Relaxed structures: CuCdGe2As4

Biaxial strain was applied to CuCdGe2As4 in the (001) plane. Positive strain is tensile. The atoms and the rest of the lattice relaxed, so that the only stress is the imposed one.

CuCdGe2As4 (I-4), -2.4% biaxial strain in the (001) plane, relaxed in r2SCAN (VASP):
{"group": "I-4", "cell": {"a": 5.625, "c": 11.537}, "sites": [["As", "8g", 0.2297, 0.2541, 0.1162], ["Cd", "2d", 0, 0.5, 0.75], ["Cu", "2a", 0, 0, 0], ["Ge", "2b", 0, 0, 0.5], ["Ge", "2c", 0, 0.5, 0.25]]}

CuCdGe2As4 (I-4), -2.4% biaxial strain in the (001) plane, relaxed in PBEsol (GPAW):
{"group": "I-4", "cell": {"a": 5.591, "c": 11.579}, "sites": [["As", "8g", 0.2304, 0.2506, 0.1166], ["Cd", "2d", 0, 0.5, 0.75], ["Cu", "2a", 0, 0, 0], ["Ge", "2b", 0, 0, 0.5], ["Ge", "2c", 0, 0.5, 0.25]]}

CuCdGe2As4 (I-4), -1.2% biaxial strain in the (001) plane, relaxed in r2SCAN (VASP):
{"group": "I-4", "cell": {"a": 5.694, "c": 11.368}, "sites": [["As", "8g", 0.23, 0.255, 0.1161], ["Cd", "2d", 0, 0.5, 0.75], ["Cu", "2a", 0, 0, 0], ["Ge", "2b", 0, 0, 0.5], ["Ge", "2c", 0, 0.5, 0.25]]}

CuCdGe2As4 (I-4), -1.2% biaxial strain in the (001) plane, relaxed in PBEsol (GPAW):
{"group": "I-4", "cell": {"a": 5.66, "c": 11.406}, "sites": [["As", "8g", 0.2306, 0.2513, 0.1164], ["Cd", "2d", 0, 0.5, 0.75], ["Cu", "2a", 0, 0, 0], ["Ge", "2b", 0, 0, 0.5], ["Ge", "2c", 0, 0.5, 0.25]]}

CuCdGe2As4 (I-4), +1.2% biaxial strain in the (001) plane, relaxed in r2SCAN (VASP):
{"group": "I-4", "cell": {"a": 5.832, "c": 11.019}, "sites": [["As", "8g", 0.2308, 0.2571, 0.1158], ["Cd", "2d", 0, 0.5, 0.75], ["Cu", "2a", 0, 0, 0], ["Ge", "2b", 0, 0, 0.5], ["Ge", "2c", 0, 0.5, 0.25]]}

CuCdGe2As4 (I-4), +1.2% biaxial strain in the (001) plane, relaxed in PBEsol (GPAW):
{"group": "I-4", "cell": {"a": 5.797, "c": 11.05}, "sites": [["As", "8g", 0.2312, 0.2531, 0.1161], ["Cd", "2d", 0, 0.5, 0.75], ["Cu", "2a", 0, 0, 0], ["Ge", "2b", 0, 0, 0.5], ["Ge", "2c", 0, 0.5, 0.25]]}

CuCdGe2As4 (I-4), +2.4% biaxial strain in the (001) plane, relaxed in r2SCAN (VASP):
{"group": "I-4", "cell": {"a": 5.901, "c": 10.839}, "sites": [["As", "8g", 0.2312, 0.2581, 0.1156], ["Cd", "2d", 0, 0.5, 0.75], ["Cu", "2a", 0, 0, 0], ["Ge", "2b", 0, 0, 0.5], ["Ge", "2c", 0, 0.5, 0.25]]}

CuCdGe2As4 (I-4), +2.4% biaxial strain in the (001) plane, relaxed in PBEsol (GPAW):
{"group": "I-4", "cell": {"a": 5.866, "c": 10.863}, "sites": [["As", "8g", 0.2316, 0.254, 0.1159], ["Cd", "2d", 0, 0.5, 0.75], ["Cu", "2a", 0, 0, 0], ["Ge", "2b", 0, 0, 0.5], ["Ge", "2c", 0, 0.5, 0.25]]}

CuCdGe2As4 (I-4), +2.4% biaxial strain in the (001) plane, other dimensions held, relaxed in r2SCAN (VASP):
{"group": "I-4", "cell": {"a": 5.901, "c": 11.198}, "sites": [["As", "8g", 0.2309, 0.2576, 0.1159], ["Cd", "2d", 0, 0.5, 0.75], ["Cu", "2a", 0, 0, 0], ["Ge", "2b", 0, 0, 0.5], ["Ge", "2c", 0, 0.5, 0.25]]}

CuCdGe2As4 (I-4), +2.4% biaxial strain in the (001) plane, other dimensions held, relaxed in PBEsol (GPAW):
{"group": "I-4", "cell": {"a": 5.866, "c": 11.231}, "sites": [["As", "8g", 0.2311, 0.2535, 0.1161], ["Cd", "2d", 0, 0.5, 0.75], ["Cu", "2a", 0, 0, 0], ["Ge", "2b", 0, 0, 0.5], ["Ge", "2c", 0, 0.5, 0.25]]}
